Crystal record: Zr2NbMn8Al (P3m1)

Zr2NbMn8Al was built from Zr3Mn8Al (P3m1) by replacing 33.3% of the Zr by Nb in an ordered pattern.

The geometry is from PBE (VASP, 500 eV cutoff) under symmetry constraints. Single-point runs followed with r2SCAN (VASP). Values from the machine-learned potential SevenNet-0 follow a separate relaxation.

Computing times, on virtual CPUs of a shared server
Method | k-points | One run
PBE (VASP) | 8×8×4 | 5.2 min on 16 CPUs
r2SCAN (VASP) | 8×8×4 | 15 min on 8 CPUs
SevenNet-0 | n/a | under 1 s on 1 CPU
One run is the wall time to compute the 12-atom cell from scratch, at fixed geometry with those k-points, plus any analysis of its bands, orbitals and charges, which differs between methods.

The formation energy's elemental references include antiferromagnetic fcc Mn. The spins were started parallel, and another order may lie lower. The k-mesh alone can make changes of about 3% in the density of states, so its trend here is hardly resolved.

data_Zr2NbMn8Al
_symmetry_space_group_name_H-M 'P3m1'
_symmetry_Int_Tables_number 156
_cell_length_a 4.819
_cell_length_b 4.819
_cell_length_c 8.017
_cell_angle_alpha 90
_cell_angle_beta 90
_cell_angle_gamma 120
loop_
_atom_site_label
_atom_site_fract_x
_atom_site_fract_y
_atom_site_fract_z
Al1 0 0 0.5599
Mn1 0.3333 0.6667 0.4989
Mn2 0.3333 0.6667 0.0085
Mn3 0.5045 0.009 0.7413
Mn4 0.1597 0.3193 0.2585
Nb1 0.6667 0.3333 0.4431
Zr1 0.6667 0.3333 0.0664
Zr2 0 0 0.9238

Formation energy (eV/atom): PBE gives −0.224, SevenNet-0 gives −0.197
Spin moment per atom (μB): PBE gives 0.08, r2SCAN gives 0.65
Volume per atom (Å³): PBE gives 13.43, SevenNet-0 gives 13.59
Bulk modulus (GPa): SevenNet-0 gives 170

It has no band gap in PBE, and the states at the Fermi level are mainly Mn d. With 10×10×5 k-points in place of 8×8×4, PBE gives a spin moment per atom of 0.11 μB.

At 0 K, SevenNet-0 finds no imaginary vibration in a supercell of 48 atoms. Its PBE energy of mixing from Zr3Mn8Al and Nb3Mn8Al in the P3m1 structure is +4 meV/atom.